YNbN2O (Pmc21)

The starting structure is a calculated one from the Open Quantum Materials Database.

HSE06: hybrid DFT, gave the structure
r2SCAN: meta-GGA DFT, relaxed for itself
MACE-MPA-0: machine-learned potential, relaxed for itself
r2SCAN+D3(BJ): meta-GGA DFT, relaxed for itself

Computing times, on virtual CPUs of a shared AMD EPYC server
Method | k-points | One run
HSE06 | 7×4×5 | 1.7 min on 2 CPUs
r2SCAN | 7×4×5 | 55 s on 1 CPU
r2SCAN+D3(BJ) | 7×4×5 | 32 s on 1 CPU
HISS | 4×3×3 | 69 s on 1 CPU
MACE-MPA-0 | n/a | under 1 s on 1 CPU
One run is the wall time to compute the 10-atom cell from scratch, at fixed geometry with those k-points, plus any analysis of its bands, orbitals and charges, which differs between methods. Semilocal runs correct the energies, forces and stresses of HISS for a coarse k-mesh, and a single run's time leaves them out.

The crystal is orthorhombic (Pmc21). Its primitive cell in fractional coordinates:
a, b, c = 3.625, 6.151, 5.789 Å; α, β, γ = 90°, 90°, 90°
N 0 0.2112 0.6031
N 0 0.7888 0.1031
N 0.5 0.4043 0.8966
N 0.5 0.5957 0.3966
O 0.5 0.1019 0.2773
O 0.5 0.8981 0.7773
Y 0 0.154 0.9965
Y 0 0.846 0.4965
Nb 0.5 0.3222 0.5402
Nb 0.5 0.6778 0.0402

Y has 4 N at 2.30 to 2.45 and 2 O at 2.46 Å; Nb has 4 N at 1.88 to 2.12 and 1 O at 2.04 Å.

Property | HSE06 | r2SCAN | MACE-MPA-0 | r2SCAN+D3(BJ)
Band gap (eV) | 3.28 | 2.45 | n/a | 2.43
Formation energy (eV/atom) | −1.960 | −2.108 | −1.855 | −2.146
Volume per atom (Å³) | 12.91 | 13.04 | 13.48 | 12.91
Bulk modulus (GPa) | n/a | n/a | 118 | n/a
Harmonic-mean electron mass (m_e) | n/a | 1.075 | n/a | 1.036
Harmonic-mean hole mass (m_e) | n/a | 0.93 | n/a | 0.92
Shear modulus (GPa) | n/a | n/a | 47 | n/a

In HSE06 the gap is indirect. PBEsol in a DFT program disagrees on the bulk modulus, giving 177 GPa.

At 0 K, PBEsol in a DFT program finds no imaginary vibration at the zone centre.